Relaxed structures: GdMn4Cu3O12

One point defect at a time was put into GdMn4Cu3O12: Cu-on-Mn antisite; Mn-on-Cu antisite; Gd-on-Cu antisite. The perfect cell has 40 atoms. Its lattice was held, and the atoms relaxed.

GdMn4Cu3O12 (Im-3), spin-polarized, relaxed in PBEsol:
{"group": "Im-3", "cell": {"a": 7.182}, "sites": [["Cu", "6b", 0, 0, 0.5], ["Gd", "2a", 0, 0, 0], ["Mn", "8c", 0.25, 0.25, 0.25], ["O", "24g", 0, 0.2994, 0.1784]]}

GdMn4Cu3O12 (Im-3), spin-polarized, relaxed in r2SCAN (doubtful):
{"group": "Im-3", "cell": {"a": 7.275}, "sites": [["Cu", "6b", 0, 0, 0.5], ["Gd", "2a", 0, 0, 0], ["Mn", "8c", 0.25, 0.25, 0.25], ["O", "24g", 0, 0.2996, 0.1782]]}

A neutral Cu-on-Mn antisite in GdMn4Cu3O12 (Im-3), 40-atom cell, spin-polarized, relaxed in PBEsol:
{"group": "R-3", "cell": {"a": 10.157, "c": 12.44}, "sites": [["Cu", "3a", 0, 0, 0], ["Cu", "18f", 0.0005, 0.5008, 0.7507], ["Gd", "6c", 0, 0, 0.2453], ["Mn", "3b", 0, 0, 0.5], ["Mn", "9d", 0, 0.5, 0.5], ["Mn", "9e", 0, 0.5, 0], ["O", "18f", 0.0186, 0.1594, 0.4094], ["O", "18f", 0.02, 0.1668, 0.9059], ["O", "18f", 0.04, 0.2596, 0.7081], ["O", "18f", 0.0414, 0.2576, 0.2098]]}

A neutral Cu-on-Mn antisite in GdMn4Cu3O12 (Im-3), 40-atom cell, spin-polarized, relaxed in r2SCAN (doubtful):
{"group": "R-3", "cell": {"a": 10.289, "c": 12.601}, "sites": [["Cu", "3a", 0, 0, 0], ["Cu", "18f", 0.0016, 0.5017, 0.7501], ["Gd", "6c", 0, 0, 0.2452], ["Mn", "3b", 0, 0, 0.5], ["Mn", "9d", 0, 0.5, 0.5], ["Mn", "9e", 0, 0.5, 0], ["O", "18f", 0.019, 0.1596, 0.4094], ["O", "18f", 0.021, 0.1649, 0.9065], ["O", "18f", 0.04, 0.2602, 0.709], ["O", "18f", 0.0406, 0.2579, 0.2101]]}

A neutral Mn-on-Cu antisite in GdMn4Cu3O12 (Im-3), 40-atom cell, spin-polarized, relaxed in PBEsol:
{"group": "Pmmm", "cell": {"a": 7.182, "b": 7.182, "c": 7.182}, "sites": [["Cu", "1c", 0, 0, 0.5], ["Cu", "1d", 0.5, 0, 0.5], ["Cu", "1e", 0, 0.5, 0], ["Cu", "1f", 0.5, 0.5, 0], ["Cu", "1g", 0, 0.5, 0.5], ["Gd", "1a", 0, 0, 0], ["Gd", "1h", 0.5, 0.5, 0.5], ["Mn", "8A", 0.2487, 0.2507, 0.2525], ["Mn", "1b", 0.5, 0, 0], ["O", "4u", 0, 0.2987, 0.1785], ["O", "4v", 0.5, 0.1965, 0.3182], ["O", "4w", 0.1778, 0, 0.2995], ["O", "4x", 0.3213, 0.5, 0.2016], ["O", "4y", 0.3022, 0.1768, 0], ["O", "4z", 0.2014, 0.3221, 0.5]]}

A neutral Mn-on-Cu antisite in GdMn4Cu3O12 (Im-3), 40-atom cell, spin-polarized, relaxed in r2SCAN (doubtful):
{"group": "Pmmm", "cell": {"a": 7.275, "b": 7.275, "c": 7.275}, "sites": [["Cu", "1c", 0, 0, 0.5], ["Cu", "1d", 0.5, 0, 0.5], ["Cu", "1e", 0, 0.5, 0], ["Cu", "1f", 0.5, 0.5, 0], ["Cu", "1g", 0, 0.5, 0.5], ["Gd", "1a", 0, 0, 0], ["Gd", "1h", 0.5, 0.5, 0.5], ["Mn", "8A", 0.2489, 0.2506, 0.2516], ["Mn", "1b", 0.5, 0, 0], ["O", "4u", 0, 0.2992, 0.1771], ["O", "4v", 0.5, 0.1966, 0.3191], ["O", "4w", 0.1777, 0, 0.299], ["O", "4x", 0.3223, 0.5, 0.2009], ["O", "4y", 0.3034, 0.1767, 0], ["O", "4z", 0.2001, 0.3228, 0.5]]}

A neutral Gd-on-Cu antisite in GdMn4Cu3O12 (Im-3), 40-atom cell, spin-polarized, relaxed in PBEsol:
{"group": "Pmm2", "cell": {"a": 7.182, "b": 7.182, "c": 7.182}, "sites": [["Cu", "1a", 0, 0, 0.4953], ["Cu", "1b", 0, 0.5, 0.0011], ["Cu", "1c", 0.5, 0, 0.503], ["Cu", "1d", 0.5, 0.5, 0.0041], ["Cu", "1d", 0.5, 0.5, 0.4962], ["Gd", "1a", 0, 0, 0.9506], ["Gd", "1b", 0, 0.5, 0.4981], ["Gd", "1c", 0.5, 0, 0.0041], ["Mn", "4i", 0.2539, 0.2531, 0.2535], ["Mn", "4i", 0.2584, 0.2578, 0.7473], ["O", "2e", 0.3211, 0, 0.7056], ["O", "2e", 0.3225, 0, 0.3012], ["O", "2f", 0.1772, 0.5, 0.2056], ["O", "2f", 0.1772, 0.5, 0.7957], ["O", "2g", 0, 0.1954, 0.3112], ["O", "2g", 0, 0.1962, 0.687], ["O", "2h", 0.5, 0.3063, 0.1885], ["O", "2h", 0.5, 0.3095, 0.8162], ["O", "4i", 0.2258, 0.1947, 0.0019], ["O", "4i", 0.2973, 0.3225, 0.5008]]}

A neutral Gd-on-Cu antisite in GdMn4Cu3O12 (Im-3), 40-atom cell, spin-polarized, relaxed in r2SCAN (doubtful):
{"group": "Pmm2", "cell": {"a": 7.275, "b": 7.275, "c": 7.275}, "sites": [["Cu", "1a", 0, 0, 0.4963], ["Cu", "1b", 0, 0.5, 0.0011], ["Cu", "1c", 0.5, 0, 0.5026], ["Cu", "1d", 0.5, 0.5, 0.0042], ["Cu", "1d", 0.5, 0.5, 0.496], ["Gd", "1a", 0, 0, 0.9554], ["Gd", "1b", 0, 0.5, 0.4979], ["Gd", "1c", 0.5, 0, 0.0037], ["Mn", "4i", 0.2537, 0.2526, 0.2528], ["Mn", "4i", 0.2583, 0.2572, 0.7471], ["O", "2e", 0.3203, 0, 0.7076], ["O", "2e", 0.3219, 0, 0.2995], ["O", "2f", 0.1757, 0.5, 0.7955], ["O", "2f", 0.1764, 0.5, 0.2051], ["O", "2g", 0, 0.1939, 0.6891], ["O", "2g", 0, 0.1953, 0.3121], ["O", "2h", 0.5, 0.3064, 0.1877], ["O", "2h", 0.5, 0.31, 0.8163], ["O", "4i", 0.2257, 0.1953, 0.0014], ["O", "4i", 0.2973, 0.3226, 0.5]]}
